Crystal record: CaYCuAl (F-43m)

This crystal was built from CaYCuGa (F-43m) by replacing Ga by Al.

We optimised the atoms and lattice with plane-wave r2SCAN in our DFT code, keeping the symmetry. For comparison we relaxed it with the hybrid HSE06 (our DFT code).

Computing times, on virtual CPUs of a shared AMD EPYC server
Method | k-points | One run
r2SCAN (our DFT code) | 10×10×10 | 36 s on 1 CPU
r2SCAN+rVV10 (VASP) | 10×10×10 | not given
HSEsol (our DFT code) | 8×8×8 | 46 s on 4 CPUs
HSE06 (our DFT code) | 8×8×8 | 46 s on 4 CPUs
One run is the wall time to compute the 4-atom cell from scratch, at fixed geometry with those k-points, plus any analysis of its bands, orbitals and charges, which differs between methods.

The plasma energy is the unscreened one, from the bands' slopes on the Fermi surface, which was sampled on a fine grid of its own, and not on the k-mesh. It is not the plasmon's energy, which is shifted by transitions between bands. Among metals that have been measured, Drude fits to optical data mostly come within 10% of such values for simple and noble metals. They are up to about 40% lower for transition metals and their compounds, and lower still for strongly correlated ones. The product ρλ of resistivity and mean free path follows from the Fermi surface alone, which was sampled on a fine grid of its own, and not on the k-mesh. It assumes one mean free path λ for all electrons, and gives neither ρ nor λ by itself. The smaller it is, the less resistivity a thin film's or wire's surfaces add. As a guide to real films it is rough: among metals that have been measured, fits to resistivity against thickness match it for some, and are larger for most, at times tenfold. HSE06 tends to make a metal's bands too wide and its moments too large, so a GGA is often nearer to measurement.

{"space_group": "F-43m (No. 216)", "abc_angstrom": [7.178, 7.178, 7.178], "angles": [90, 90, 90], "sites": [["Ca", "4a", 0, 0, 0], ["Cu", "4c", 0.25, 0.25, 0.25], ["Al", "4d", 0.25, 0.25, 0.75], ["Y", "4b", 0, 0, 0.5]]}

Method | Formation energy (eV/atom) | Volume per atom (Å³) | Drude plasma energy (mean over directions), in eV | Resistivity times mean free path, ρλ (mean over directions), in 10⁻¹⁶ Ω m²
r2SCAN | −0.200 | 23.11 | 4.67 | 13.2
HSE06 | −0.222 | 23.60 | n/a | n/a

It has no band gap in r2SCAN, and the states at the Fermi level are mainly Al p and Y d. It has none in HSEsol or HSE06 either.

At 0 K, r2SCAN finds no imaginary vibration at the zone centre, though PBEsol in our DFT code finds an imaginary vibration in a supercell of 32 atoms, which may only come from too few k-points.